Relaxed structures: BaTiMnAs2O

In BaTiMnAs2O, every As atom was replaced by P, Sb or Bi. Each began in the structure of BaTiMnAs2O, and the atoms and the lattice relaxed within its symmetry.

BaTiMnP2O (Pmmm), spin-polarized, relaxed in PBEsol (doubtful: two programs disagree under PBEsol):
{"group": "Pmmm", "cell": {"a": 3.887, "b": 3.978, "c": 6.704}, "sites": [["Ba", "1a", 0, 0, 0], ["Mn", "1g", 0, 0.5, 0.5], ["O", "1c", 0, 0, 0.5], ["P", "2t", 0.5, 0.5, 0.2652], ["Ti", "1d", 0.5, 0, 0.5]]}

BaTiMnP2O (Pmmm), spin-polarized, relaxed in HSE06 (doubtful):
{"group": "Pmmm", "cell": {"a": 4.015, "b": 4.086, "c": 6.84}, "sites": [["Ba", "1a", 0, 0, 0], ["Mn", "1g", 0, 0.5, 0.5], ["O", "1c", 0, 0, 0.5], ["P", "2t", 0.5, 0.5, 0.2589], ["Ti", "1d", 0.5, 0, 0.5]]}

BaTiMnSb2O (Pmmm), spin-polarized, unstable to distortion according to a learned potential, relaxed in PBEsol:
{"group": "Pmmm", "cell": {"a": 3.913, "b": 4.186, "c": 7.937}, "sites": [["Ba", "1a", 0, 0, 0], ["Mn", "1g", 0, 0.5, 0.5], ["O", "1c", 0, 0, 0.5], ["Sb", "2t", 0.5, 0.5, 0.2555], ["Ti", "1d", 0.5, 0, 0.5]]}

BaTiMnBi2O (Pmmm), spin-polarized, relaxed in PBEsol (doubtful: it relaxed to a cell whose proportions differ from the given one's by over 8%):
{"group": "Pmmm", "cell": {"a": 3.919, "b": 4.179, "c": 8.372}, "sites": [["Ba", "1a", 0, 0, 0], ["Bi", "2t", 0.5, 0.5, 0.253], ["Mn", "1g", 0, 0.5, 0.5], ["O", "1c", 0, 0, 0.5], ["Ti", "1d", 0.5, 0, 0.5]]}

BaTiMnP2O (Pmmm), held on the lattice of BaTiMnAs2O, spin-polarized, relaxed in r2SCAN:
{"group": "Pmmm", "cell": {"a": 3.969, "b": 4.181, "c": 7.153}, "sites": [["Ba", "1a", 0, 0, 0], ["Mn", "1g", 0, 0.5, 0.5], ["O", "1c", 0, 0, 0.5], ["P", "2t", 0.5, 0.5, 0.2718], ["Ti", "1d", 0.5, 0, 0.5]]}

BaTiMnP2O (Pmmm), held on the lattice of BaTiMnAs2O, spin-polarized, relaxed in PBEsol:
{"group": "Pmmm", "cell": {"a": 3.923, "b": 4.048, "c": 7.022}, "sites": [["Ba", "1a", 0, 0, 0], ["Mn", "1g", 0, 0.5, 0.5], ["O", "1c", 0, 0, 0.5], ["P", "2t", 0.5, 0.5, 0.2714], ["Ti", "1d", 0.5, 0, 0.5]]}

BaTiMnP2O (Pmmm), held on the lattice of BaTiMnAs2O, spin-polarized, relaxed in HSE06 (doubtful):
{"group": "Pmmm", "cell": {"a": 4.05, "b": 4.16, "c": 7.079}, "sites": [["Ba", "1a", 0, 0, 0], ["Mn", "1g", 0, 0.5, 0.5], ["O", "1c", 0, 0, 0.5], ["P", "2t", 0.5, 0.5, 0.2652], ["Ti", "1d", 0.5, 0, 0.5]]}
